Relaxed structures: AgInS2

In AgInS2, one Ag atom in 8 was replaced by Cr, Hf or Ir. All runs used one cell of 32 atoms, in which the atoms and the lattice relaxed.

AgInS2 (I-42d), relaxed in vdW-DF3-opt1 (Quantum ESPRESSO):
{"group": "I-42d", "cell": {"a": 5.832, "c": 11.336}, "sites": [["Ag", "4a", 0, 0, 0], ["In", "4b", 0, 0, 0.5], ["S", "8d", 0.2448, 0.25, 0.625]]}

Cr substituting for Ag in AgInS2 (I-42d), 1 in 8, spin-polarized, relaxed in r2SCAN (our DFT code):
{"group": "I-4", "cell": {"a": 8.322, "c": 22.663}, "sites": [["Ag", "2a", 0, 0, 0], ["Ag", "2c", 0, 0.5, 0.25], ["Ag", "2d", 0, 0.5, 0.75], ["Ag", "8g", 0.2457, 0.7519, 0.6237], ["Cr", "2b", 0, 0, 0.5], ["In", "4e", 0, 0, 0.2487], ["In", "4f", 0, 0.5, 0.0006], ["In", "8g", 0.2487, 0.7506, 0.375], ["S", "8g", 0.0045, 0.7542, 0.8136], ["S", "8g", 0.0049, 0.7568, 0.3121], ["S", "8g", 0.0054, 0.2554, 0.0629], ["S", "8g", 0.008, 0.2485, 0.5596]]}

Cr substituting for Ag in AgInS2 (I-42d), 1 in 8, spin-polarized, relaxed in PBEsol (our DFT code):
{"group": "I-4", "cell": {"a": 8.19, "c": 22.67}, "sites": [["Ag", "2a", 0, 0, 0], ["Ag", "2c", 0, 0.5, 0.25], ["Ag", "2d", 0, 0.5, 0.75], ["Ag", "8g", 0.2447, 0.7529, 0.6232], ["Cr", "2b", 0, 0, 0.5], ["In", "4e", 0, 0, 0.2483], ["In", "4f", 0, 0.5, 0.0009], ["In", "8g", 0.2486, 0.7505, 0.3748], ["S", "8g", 0, 0.75, 0.8139], ["S", "8g", 0.001, 0.7534, 0.312], ["S", "8g", 0.0017, 0.2515, 0.0629], ["S", "8g", 0.0049, 0.2433, 0.5591]]}

Cr substituting for Ag in AgInS2 (I-42d), 1 in 8, spin-polarized, relaxed in r2SCAN+rVV10 (our DFT code):
{"group": "I-4", "cell": {"a": 8.283, "c": 22.531}, "sites": [["Ag", "2a", 0, 0, 0], ["Ag", "2c", 0, 0.5, 0.25], ["Ag", "2d", 0, 0.5, 0.75], ["Ag", "8g", 0.2451, 0.7519, 0.6235], ["Cr", "2b", 0, 0, 0.5], ["In", "4e", 0, 0, 0.2486], ["In", "4f", 0, 0.5, 0.0007], ["In", "8g", 0.2487, 0.7505, 0.3749], ["S", "8g", 0.0037, 0.7535, 0.8136], ["S", "8g", 0.0042, 0.7562, 0.3121], ["S", "8g", 0.0046, 0.2547, 0.0629], ["S", "8g", 0.0076, 0.248, 0.5595]]}

Cr substituting for Ag in AgInS2 (I-42d), 1 in 8, spin-polarized, relaxed in HSE06 (our DFT code):
{"group": "I-4", "cell": {"a": 8.335, "c": 22.719}, "sites": [["Ag", "2a", 0, 0, 0], ["Ag", "2c", 0, 0.5, 0.25], ["Ag", "2d", 0, 0.5, 0.75], ["Ag", "8g", 0.248, 0.7512, 0.624], ["Cr", "2b", 0, 0, 0.5], ["In", "4e", 0, 0, 0.2493], ["In", "4f", 0, 0.5, 0.5005], ["In", "8g", 0.2487, 0.249, 0.6247], ["S", "8g", 0.0071, 0.7569, 0.8131], ["S", "8g", 0.0072, 0.7579, 0.3123], ["S", "8g", 0.0077, 0.2578, 0.0625], ["S", "8g", 0.0081, 0.2516, 0.5608]]}

Hf substituting for Ag in AgInS2 (I-42d), 1 in 8, relaxed in r2SCAN (our DFT code):
{"group": "I-4", "cell": {"a": 8.473, "c": 22.56}, "sites": [["Ag", "2a", 0, 0, 0], ["Ag", "2c", 0, 0.5, 0.25], ["Ag", "2d", 0, 0.5, 0.75], ["Ag", "8g", 0.2411, 0.7488, 0.1234], ["Hf", "2b", 0, 0, 0.5], ["In", "4e", 0, 0, 0.2461], ["In", "4f", 0, 0.5, 0.5066], ["In", "8g", 0.2365, 0.2593, 0.1302], ["S", "8g", 0.0019, 0.2422, 0.3088], ["S", "8g", 0.0052, 0.7514, 0.8142], ["S", "8g", 0.01, 0.2554, 0.0627], ["S", "8g", 0.0122, 0.2209, 0.5661]]}

Hf substituting for Ag in AgInS2 (I-42d), 1 in 8, relaxed in PBEsol (our DFT code):
{"group": "I-4", "cell": {"a": 8.313, "c": 22.668}, "sites": [["Ag", "2a", 0, 0, 0], ["Ag", "2c", 0, 0.5, 0.25], ["Ag", "2d", 0, 0.5, 0.75], ["Ag", "8g", 0.2433, 0.7467, 0.1228], ["Hf", "2b", 0, 0, 0.5], ["In", "4e", 0, 0, 0.2465], ["In", "4f", 0, 0.5, 0.5037], ["In", "8g", 0.2373, 0.2565, 0.1305], ["S", "8g", 0.0018, 0.2521, 0.8141], ["S", "8g", 0.0052, 0.2458, 0.3096], ["S", "8g", 0.0066, 0.2507, 0.0625], ["S", "8g", 0.0083, 0.2261, 0.5652]]}

Hf substituting for Ag in AgInS2 (I-42d), 1 in 8, relaxed in vdW-DF3-opt1 (Quantum ESPRESSO):
{"group": "I-4", "cell": {"a": 8.362, "c": 22.656}, "sites": [["Ag", "2a", 0, 0, 0], ["Ag", "2c", 0, 0.5, 0.25], ["Ag", "2d", 0, 0.5, 0.75], ["Ag", "8g", 0.2428, 0.7477, 0.1225], ["Hf", "2b", 0, 0, 0.5], ["In", "4e", 0, 0, 0.2463], ["In", "4f", 0, 0.5, 0.5049], ["In", "8g", 0.236, 0.2576, 0.131], ["S", "8g", 0.0009, 0.2519, 0.8141], ["S", "8g", 0.0061, 0.2453, 0.3093], ["S", "8g", 0.0073, 0.2512, 0.0625], ["S", "8g", 0.0099, 0.2239, 0.5658]]}

Hf substituting for Ag in AgInS2 (I-42d), 1 in 8, relaxed in r2SCAN+rVV10 (our DFT code):
{"group": "I-4", "cell": {"a": 8.441, "c": 22.311}, "sites": [["Ag", "2a", 0, 0, 0], ["Ag", "2c", 0, 0.5, 0.25], ["Ag", "2d", 0, 0.5, 0.75], ["Ag", "8g", 0.2413, 0.7496, 0.122], ["Hf", "2b", 0, 0, 0.5], ["In", "4e", 0, 0, 0.2459], ["In", "4f", 0, 0.5, 0.5084], ["In", "8g", 0.2352, 0.2602, 0.1306], ["S", "8g", 0.0041, 0.7509, 0.8146], ["S", "8g", 0.0046, 0.2427, 0.3089], ["S", "8g", 0.0101, 0.2568, 0.0616], ["S", "8g", 0.0127, 0.2212, 0.5667]]}

Hf substituting for Ag in AgInS2 (I-42d), 1 in 8, relaxed in HSE06 (our DFT code):
{"group": "I-4", "cell": {"a": 8.514, "c": 22.704}, "sites": [["Ag", "2a", 0, 0, 0], ["Ag", "2c", 0, 0.5, 0.25], ["Ag", "2d", 0, 0.5, 0.75], ["Ag", "8g", 0.2404, 0.7472, 0.1251], ["Hf", "2b", 0, 0, 0.5], ["In", "4e", 0, 0, 0.2462], ["In", "4f", 0, 0.5, 0.5054], ["In", "8g", 0.2356, 0.2588, 0.1305], ["S", "8g", 0.0021, 0.7592, 0.3081], ["S", "8g", 0.0081, 0.7532, 0.8131], ["S", "8g", 0.0106, 0.2534, 0.0647], ["S", "8g", 0.0159, 0.2164, 0.5671]]}

Ir substituting for Ag in AgInS2 (I-42d), 1 in 8, spin-polarized, relaxed in r2SCAN (our DFT code):
{"group": "I-4", "cell": {"a": 8.385, "c": 22.131}, "sites": [["Ag", "2a", 0, 0, 0], ["Ag", "2c", 0, 0.5, 0.25], ["Ag", "2d", 0, 0.5, 0.75], ["Ag", "8g", 0.2395, 0.7524, 0.6229], ["In", "4e", 0, 0, 0.2465], ["In", "4f", 0, 0.5, 0.0008], ["In", "8g", 0.2458, 0.2463, 0.6232], ["Ir", "2b", 0, 0, 0.5], ["S", "8g", 0.0045, 0.2553, 0.0638], ["S", "8g", 0.005, 0.759, 0.3118], ["S", "8g", 0.0052, 0.7515, 0.8153], ["S", "8g", 0.0061, 0.2371, 0.5537]]}

Ir substituting for Ag in AgInS2 (I-42d), 1 in 8, spin-polarized, relaxed in PBEsol (our DFT code):
{"group": "I-4", "cell": {"a": 8.256, "c": 22.187}, "sites": [["Ag", "2a", 0, 0, 0], ["Ag", "2c", 0, 0.5, 0.25], ["Ag", "2d", 0, 0.5, 0.75], ["Ag", "8g", 0.2413, 0.7529, 0.623], ["In", "4e", 0, 0, 0.247], ["In", "4f", 0, 0.5, 0.0005], ["In", "8g", 0.2459, 0.2478, 0.6234], ["Ir", "2b", 0, 0, 0.5], ["S", "8g", 0.0004, 0.7481, 0.815], ["S", "8g", 0.0011, 0.2342, 0.5546], ["S", "8g", 0.0014, 0.2518, 0.0634], ["S", "8g", 0.0018, 0.7549, 0.312]]}

Ir substituting for Ag in AgInS2 (I-42d), 1 in 8, spin-polarized, relaxed in r2SCAN+rVV10 (our DFT code):
{"group": "I-4", "cell": {"a": 8.358, "c": 21.933}, "sites": [["Ag", "2a", 0, 0, 0], ["Ag", "2c", 0, 0.5, 0.25], ["Ag", "2d", 0, 0.5, 0.75], ["Ag", "8g", 0.2385, 0.7528, 0.6229], ["In", "4e", 0, 0, 0.2463], ["In", "4f", 0, 0.5, 0.001], ["In", "8g", 0.2457, 0.2465, 0.6232], ["Ir", "2b", 0, 0, 0.5], ["S", "8g", 0.0035, 0.2546, 0.064], ["S", "8g", 0.0044, 0.7507, 0.8154], ["S", "8g", 0.0045, 0.7585, 0.3117], ["S", "8g", 0.0058, 0.2375, 0.5537]]}
